Relaxed structures: K2PtF6

In K2PtF6, every K atom was replaced by Rb, Ag or Cs. Each began in the structure of K2PtF6, and the atoms and the lattice relaxed within its symmetry.

K2PtF6 (P-3m1), relaxed in PBE:
{"group": "P-3m1", "cell": {"a": 5.911, "c": 4.782}, "sites": [["F", "6i", 0.1619, 0.3237, 0.2216], ["K", "2d", "1/3", "2/3", 0.7186], ["Pt", "1a", 0, 0, 0]]}

K2PtF6 (P-3m1), relaxed in r2SCAN:
{"group": "P-3m1", "cell": {"a": 5.772, "c": 4.57}, "sites": [["F", "6i", 0.1645, 0.329, 0.2276], ["K", "2d", "1/3", "2/3", 0.7161], ["Pt", "1a", 0, 0, 0]]}

Rb2PtF6 (P-3m1), relaxed in PBE:
{"group": "P-3m1", "cell": {"a": 6.092, "c": 4.989}, "sites": [["F", "6i", 0.1565, 0.313, 0.2151], ["Pt", "1a", 0, 0, 0], ["Rb", "2d", "1/3", "2/3", 0.715]]}

Ag2PtF6 (P-3m1), unstable to distortion according to a learned potential, relaxed in r2SCAN:
{"group": "P-3m1", "cell": {"a": 5.638, "c": 4.193}, "sites": [["Ag", "2d", "1/3", "2/3", 0.7164], ["F", "6i", 0.172, 0.3441, 0.2359], ["Pt", "1a", 0, 0, 0]]}

Cs2PtF6 (P-3m1), relaxed in PBE:
{"group": "P-3m1", "cell": {"a": 6.35, "c": 5.26}, "sites": [["Cs", "2d", "1/3", "2/3", 0.7123], ["F", "6i", 0.1497, 0.2994, 0.2062], ["Pt", "1a", 0, 0, 0]]}

Rb2PtF6 (P-3m1), held on the lattice of K2PtF6, relaxed in PBE:
{"group": "P-3m1", "cell": {"a": 5.911, "c": 4.782}, "sites": [["F", "6i", 0.1609, 0.3217, 0.2231], ["Pt", "1a", 0, 0, 0], ["Rb", "2d", "1/3", "2/3", 0.711]]}
